SrYAgTe3 (Cmcm)

SrYAgTe3 was built from BaYAgTe3 (Cmcm) by replacing Ba by Sr.

Method
r2SCAN: meta-GGA DFT (our DFT code), gave the structure
HSE06: hybrid DFT (our DFT code), at the r2SCAN geometry
PBEsol: plane-wave DFT (our DFT code), relaxed for itself
r2SCAN+SOC: meta-GGA DFT (our DFT code), relaxed for itself

Computing times, on virtual CPUs of a shared AMD EPYC server
Method | k-points | One run
r2SCAN (our DFT code) | 6×6×2 | 95 s on 1 CPU
PBEsol (our DFT code) | 6×6×2 | 54 s on 1 CPU
r2SCAN+SOC (our DFT code) | 6×6×2 | 52 s on 4 CPUs
TASK (GPAW) | 6×6×2 | not given
HSE12s+SOC (our DFT code) | 4×4×1 | 2.3 min on 6 CPUs
HSE06 (our DFT code) | 4×4×1 | 44 s on 2 CPUs
One run is the wall time to compute the 12-atom cell from scratch, at fixed geometry with those k-points, plus any analysis of its bands, orbitals and charges, which differs between methods.

Structure
data_SrYAgTe3
_symmetry_space_group_name_H-M 'Cmcm'
_symmetry_Int_Tables_number 63
_cell_length_a 4.433
_cell_length_b 14.773
_cell_length_c 11.452
_cell_angle_alpha 90
_cell_angle_beta 90
_cell_angle_gamma 90
loop_
_atom_site_label
_atom_site_fract_x
_atom_site_fract_y
_atom_site_fract_z
Y1 0 0 0
Ag1 0 0.5275 0.25
Te1 0 0.0891 0.75
Te2 0 0.6415 0.0567
Sr1 0 0.24 0.25

Sr has 6 Te at 3.36 to 3.45 Å; Y has 6 Te at 3.12 to 3.15 Å; Ag has 4 Te at 2.78 to 2.81 Å.

Stability
At 0 K, r2SCAN finds no imaginary vibration at the zone centre.

Properties
Property | r2SCAN | HSE06 | PBEsol | r2SCAN+SOC
Band gap (eV) | 1.16 | 1.48 | 0.65 | 0.92
Formation energy (eV/atom) | −1.429 | n/a | −1.219 | −1.420
Volume per atom (Å³) | 31.25 | n/a | 29.54 | 31.24
Mean static permittivity | 17.3 | n/a | n/a | n/a
Bulk modulus (GPa) | n/a | n/a | 41 | n/a
Harmonic-mean electron mass (m_e) | 0.621 | n/a | 0.675 | 0.621
Harmonic-mean hole mass (m_e) | 0.36 | n/a | 0.26 | 0.31
Mean electronic permittivity | 7.89 | n/a | n/a | n/a

In r2SCAN the gap is indirect; the valence edge is mainly Te p; the conduction edge is mainly Y d.